Relaxed structures: Hf3Nb3Pt2

A uniaxial stress strained Hf3Nb3Pt2 along [010]. Positive strain is tensile. The atoms and the rest of the lattice relaxed, so that the only stress is the imposed one.

Hf3Nb3Pt2 (Pmm2), relaxed in vdW-DF2 (VASP):
{"group": "Pmm2", "cell": {"a": 5.339, "b": 5.472, "c": 5.397}, "sites": [["Hf", "1a", 0, 0, 0.9948], ["Hf", "2h", 0.5, 0.251, 0.2522], ["Nb", "1a", 0, 0, 0.498], ["Nb", "2f", 0.2497, 0.5, 0.7465], ["Pt", "1b", 0, 0.5, 0.2446], ["Pt", "1c", 0.5, 0, 0.7532]]}

Hf3Nb3Pt2 (Pmm2), relaxed in HSE06 (our DFT code):
{"group": "Pmm2", "cell": {"a": 5.201, "b": 5.339, "c": 5.258}, "sites": [["Hf", "1a", 0, 0, 0.9961], ["Hf", "2h", 0.5, 0.2513, 0.2501], ["Nb", "1a", 0, 0, 0.5008], ["Nb", "2f", 0.2492, 0.5, 0.7473], ["Pt", "1b", 0, 0.5, 0.248], ["Pt", "1c", 0.5, 0, 0.7482]]}

Hf3Nb3Pt2 (Pmm2), -1.5% uniaxial strain along [010], relaxed in r2SCAN (our DFT code):
{"group": "Pmm2", "cell": {"a": 5.232, "b": 5.251, "c": 5.278}, "sites": [["Hf", "1a", 0, 0, 0.9961], ["Hf", "2h", 0.5, 0.2513, 0.2505], ["Nb", "1a", 0, 0, 0.5003], ["Nb", "2f", 0.2494, 0.5, 0.7469], ["Pt", "1b", 0, 0.5, 0.2464], ["Pt", "1c", 0.5, 0, 0.7503]]}

Hf3Nb3Pt2 (Pmm2), -1.5% uniaxial strain along [010], relaxed in PBEsol (our DFT code):
{"group": "Pmm2", "cell": {"a": 5.201, "b": 5.202, "c": 5.239}, "sites": [["Hf", "1a", 0, 0, 0.9958], ["Hf", "2h", 0.5, 0.2511, 0.2508], ["Nb", "1a", 0, 0, 0.4999], ["Nb", "2f", 0.2494, 0.5, 0.7468], ["Pt", "1b", 0, 0.5, 0.2465], ["Pt", "1c", 0.5, 0, 0.7505]]}

Hf3Nb3Pt2 (Pmm2), -1.5% uniaxial strain along [010], relaxed in vdW-DF2 (VASP):
{"group": "Pmm2", "cell": {"a": 5.359, "b": 5.389, "c": 5.411}, "sites": [["Hf", "1a", 0, 0, 0.9954], ["Hf", "2h", 0.5, 0.251, 0.252], ["Nb", "1a", 0, 0, 0.499], ["Nb", "2f", 0.2495, 0.5, 0.7462], ["Pt", "1b", 0, 0.5, 0.2445], ["Pt", "1c", 0.5, 0, 0.7528]]}

Hf3Nb3Pt2 (Pmm2), -1.5% uniaxial strain along [010], relaxed in r2SCAN+SOC (our DFT code):
{"group": "Pmm2", "cell": {"a": 5.225, "b": 5.248, "c": 5.274}, "sites": [["Hf", "1a", 0, 0, 0.9962], ["Hf", "2h", 0.5, 0.2511, 0.2504], ["Nb", "1a", 0, 0, 0.5001], ["Nb", "2f", 0.2494, 0.5, 0.7471], ["Pt", "1b", 0, 0.5, 0.2466], ["Pt", "1c", 0.5, 0, 0.7499]]}

Hf3Nb3Pt2 (Pmm2), -1.5% uniaxial strain along [010], relaxed in HSE06 (our DFT code):
{"group": "Pmm2", "cell": {"a": 5.217, "b": 5.259, "c": 5.271}, "sites": [["Hf", "1a", 0, 0, 0.9964], ["Hf", "2h", 0.5, 0.2513, 0.25], ["Nb", "1a", 0, 0, 0.5011], ["Nb", "2f", 0.2492, 0.5, 0.7471], ["Pt", "1b", 0, 0.5, 0.248], ["Pt", "1c", 0.5, 0, 0.7482]]}

Hf3Nb3Pt2 (Pmm2), -3% uniaxial strain along [010], relaxed in r2SCAN (our DFT code):
{"group": "Pmm2", "cell": {"a": 5.171, "b": 5.25, "c": 5.293}, "sites": [["Hf", "1a", 0, 0, 0.0035], ["Hf", "2f", 0.2513, 0.5, 0.7495], ["Nb", "1a", 0, 0, 0.4992], ["Nb", "2h", 0.5, 0.2493, 0.2534], ["Pt", "1b", 0, 0.5, 0.2499], ["Pt", "1c", 0.5, 0, 0.7537]]}

Hf3Nb3Pt2 (Pmm2), -3% uniaxial strain along [010], relaxed in PBEsol (our DFT code):
{"group": "Pmm2", "cell": {"a": 5.123, "b": 5.22, "c": 5.255}, "sites": [["Hf", "1a", 0, 0, 0.0038], ["Hf", "2f", 0.2511, 0.5, 0.7493], ["Nb", "1a", 0, 0, 0.4994], ["Nb", "2h", 0.5, 0.2492, 0.2535], ["Pt", "1b", 0, 0.5, 0.2497], ["Pt", "1c", 0.5, 0, 0.7535]]}

Hf3Nb3Pt2 (Pmm2), -3% uniaxial strain along [010], relaxed in vdW-DF2 (VASP):
{"group": "Pmm2", "cell": {"a": 5.307, "b": 5.378, "c": 5.427}, "sites": [["Hf", "1a", 0, 0, 0.004], ["Hf", "2f", 0.251, 0.5, 0.7482], ["Nb", "1a", 0, 0, 0.5], ["Nb", "2h", 0.5, 0.2492, 0.2543], ["Pt", "1b", 0, 0.5, 0.2475], ["Pt", "1c", 0.5, 0, 0.7556]]}

Hf3Nb3Pt2 (Pmm2), -3% uniaxial strain along [010], relaxed in r2SCAN+SOC (our DFT code):
{"group": "Pmm2", "cell": {"a": 5.168, "b": 5.243, "c": 5.289}, "sites": [["Hf", "1a", 0, 0, 0.0035], ["Hf", "2f", 0.2511, 0.5, 0.7496], ["Nb", "1a", 0, 0, 0.4994], ["Nb", "2h", 0.5, 0.2493, 0.2531], ["Pt", "1b", 0, 0.5, 0.2502], ["Pt", "1c", 0.5, 0, 0.7534]]}

Hf3Nb3Pt2 (Pmm2), -3% uniaxial strain along [010], relaxed in HSE06 (our DFT code):
{"group": "Pmm2", "cell": {"a": 5.179, "b": 5.233, "c": 5.286}, "sites": [["Hf", "1a", 0, 0, 0.0033], ["Hf", "2f", 0.2513, 0.5, 0.75], ["Nb", "1a", 0, 0, 0.4986], ["Nb", "2h", 0.5, 0.2492, 0.2531], ["Pt", "1b", 0, 0.5, 0.2518], ["Pt", "1c", 0.5, 0, 0.752]]}

Hf3Nb3Pt2 (Pmm2), -4.5% uniaxial strain along [010], relaxed in r2SCAN (our DFT code):
{"group": "Pmm2", "cell": {"a": 5.091, "b": 5.27, "c": 5.31}, "sites": [["Hf", "1a", 0, 0, 0.0031], ["Hf", "2f", 0.2512, 0.5, 0.7496], ["Nb", "1a", 0, 0, 0.4985], ["Nb", "2h", 0.5, 0.2491, 0.2538], ["Pt", "1b", 0, 0.5, 0.2499], ["Pt", "1c", 0.5, 0, 0.7539]]}

Hf3Nb3Pt2 (Pmm2), -4.5% uniaxial strain along [010], relaxed in PBEsol (our DFT code):
{"group": "Pmm2", "cell": {"a": 5.044, "b": 5.239, "c": 5.273}, "sites": [["Hf", "1a", 0, 0, 0.0032], ["Hf", "2f", 0.251, 0.5, 0.7494], ["Nb", "1a", 0, 0, 0.4986], ["Nb", "2h", 0.5, 0.249, 0.254], ["Pt", "1b", 0, 0.5, 0.2498], ["Pt", "1c", 0.5, 0, 0.7537]]}

Hf3Nb3Pt2 (Pmm2), -4.5% uniaxial strain along [010], relaxed in vdW-DF2 (VASP):
{"group": "Pmm2", "cell": {"a": 5.225, "b": 5.398, "c": 5.446}, "sites": [["Hf", "1a", 0, 0, 0.0032], ["Hf", "2f", 0.2509, 0.5, 0.7484], ["Nb", "1a", 0, 0, 0.4988], ["Nb", "2h", 0.5, 0.249, 0.255], ["Pt", "1b", 0, 0.5, 0.2476], ["Pt", "1c", 0.5, 0, 0.7559]]}

Hf3Nb3Pt2 (Pmm2), -4.5% uniaxial strain along [010], relaxed in r2SCAN+SOC (our DFT code):
{"group": "Pmm2", "cell": {"a": 5.088, "b": 5.262, "c": 5.306}, "sites": [["Hf", "1a", 0, 0, 0.0031], ["Hf", "2f", 0.251, 0.5, 0.7497], ["Nb", "1a", 0, 0, 0.4987], ["Nb", "2h", 0.5, 0.2491, 0.2535], ["Pt", "1b", 0, 0.5, 0.2502], ["Pt", "1c", 0.5, 0, 0.7536]]}

Hf3Nb3Pt2 (Pmm2), -4.5% uniaxial strain along [010], relaxed in HSE06 (our DFT code):
{"group": "Pmm2", "cell": {"a": 5.098, "b": 5.251, "c": 5.302}, "sites": [["Hf", "1a", 0, 0, 0.003], ["Hf", "2f", 0.2512, 0.5, 0.75], ["Nb", "1a", 0, 0, 0.4982], ["Nb", "2h", 0.5, 0.2492, 0.2535], ["Pt", "1b", 0, 0.5, 0.2517], ["Pt", "1c", 0.5, 0, 0.7522]]}

Hf3Nb3Pt2 (Pmm2), -4.5% uniaxial strain along [010], other dimensions held, relaxed in r2SCAN (our DFT code):
{"group": "Pmm2", "cell": {"a": 5.091, "b": 5.214, "c": 5.265}, "sites": [["Hf", "1a", 0, 0, 0.0034], ["Hf", "2f", 0.2512, 0.5, 0.7496], ["Nb", "1a", 0, 0, 0.499], ["Nb", "2h", 0.5, 0.2492, 0.2535], ["Pt", "1b", 0, 0.5, 0.2498], ["Pt", "1c", 0.5, 0, 0.7538]]}

Hf3Nb3Pt2 (Pmm2), -4.5% uniaxial strain along [010], other dimensions held, relaxed in PBEsol (our DFT code):
{"group": "Pmm2", "cell": {"a": 5.044, "b": 5.184, "c": 5.225}, "sites": [["Hf", "1a", 0, 0, 0.0036], ["Hf", "2f", 0.251, 0.5, 0.7494], ["Nb", "1a", 0, 0, 0.4991], ["Nb", "2h", 0.5, 0.2491, 0.2537], ["Pt", "1b", 0, 0.5, 0.2497], ["Pt", "1c", 0.5, 0, 0.7536]]}

Hf3Nb3Pt2 (Pmm2), -4.5% uniaxial strain along [010], other dimensions held, relaxed in vdW-DF2 (VASP):
{"group": "Pmm2", "cell": {"a": 5.225, "b": 5.339, "c": 5.397}, "sites": [["Hf", "1a", 0, 0, 0.0037], ["Hf", "2f", 0.2509, 0.5, 0.7484], ["Nb", "1a", 0, 0, 0.4995], ["Nb", "2h", 0.5, 0.2491, 0.2545], ["Pt", "1b", 0, 0.5, 0.2477], ["Pt", "1c", 0.5, 0, 0.7555]]}

Hf3Nb3Pt2 (Pmm2), -4.5% uniaxial strain along [010], other dimensions held, relaxed in r2SCAN+SOC (our DFT code):
{"group": "Pmm2", "cell": {"a": 5.088, "b": 5.208, "c": 5.26}, "sites": [["Hf", "1a", 0, 0, 0.0034], ["Hf", "2f", 0.251, 0.5, 0.7497], ["Nb", "1a", 0, 0, 0.4991], ["Nb", "2h", 0.5, 0.2492, 0.2533], ["Pt", "1b", 0, 0.5, 0.2501], ["Pt", "1c", 0.5, 0, 0.7535]]}

Hf3Nb3Pt2 (Pmm2), -4.5% uniaxial strain along [010], other dimensions held, relaxed in HSE06 (our DFT code):
{"group": "Pmm2", "cell": {"a": 5.098, "b": 5.201, "c": 5.258}, "sites": [["Hf", "1a", 0, 0, 0.0033], ["Hf", "2f", 0.2512, 0.5, 0.7501], ["Nb", "1a", 0, 0, 0.4985], ["Nb", "2h", 0.5, 0.2491, 0.2532], ["Pt", "1b", 0, 0.5, 0.2516], ["Pt", "1c", 0.5, 0, 0.7522]]}
